NiPt7Al4 (Pm)

This crystal was modelled from Pd2Al (Pnma) by replacing Pd by Ni, then replacing 87.5% of the Ni by Pt in an ordered pattern.

Structure relaxed by r2SCAN in the program VASP. Relaxed separately: the machine-learned potential PET-OMat-S.

Computing times, on virtual CPUs of a shared Intel Xeon server
Method | k-points | One run
r2SCAN (VASP) | 6×8×4 | not given
r2SCAN (GPAW) | 6×8×4 | 5.7 min on 8 CPUs
TM (VASP) | 6×8×4 | not given
PET-OMat-S | n/a | under 1 s on 1 CPU
One run is the wall time to compute the 12-atom cell from scratch, at fixed geometry with those k-points, plus any analysis of its bands, orbitals and charges, which differs between methods.

The properties listed below are for a state with no moment on Ni. The density of states is a broadened average over interpolated bands, and can be 20% or more from the value at the Fermi level itself.

data_NiPt7Al4
_symmetry_space_group_name_H-M 'Pm'
_symmetry_Int_Tables_number 6
_cell_length_a 5.343
_cell_length_b 4.047
_cell_length_c 7.892
_cell_angle_alpha 90
_cell_angle_beta 90.25
_cell_angle_gamma 90
loop_
_atom_site_label
_atom_site_fract_x
_atom_site_fract_y
_atom_site_fract_z
Al1 0.6819 0 0.4013
Al2 0.3171 0.5 0.6053
Al3 0.817 0.5 0.8954
Al4 0.1871 0 0.1
Ni1 0.55 0 0.7198
Pt1 0.4546 0.5 0.2881
Pt2 0.9545 0.5 0.2116
Pt3 0.0484 0 0.7831
Pt4 0.6613 0 0.0629
Pt5 0.347 0.5 0.9238
Pt6 0.8186 0.5 0.5735
Pt7 0.1625 0 0.4353

Method | Formation energy (eV/atom) | Volume per atom (Å³) | Bulk modulus (GPa) | Density of states within 0.4 eV of E_F (states/eV per atom)
r2SCAN | −0.876 | 14.22 | n/a | 0.41
PET-OMat-S | −0.834 | 14.53 | 195 | n/a

It has no band gap in r2SCAN, and the states at the Fermi level are mainly Pt d and Ni d.

At 0 K, PET-OMat-S finds no imaginary vibration in a supercell of 48 atoms. Its r2SCAN energy of mixing from Ni2Al and Pt2Al in the Pnma structure is −13 meV/atom.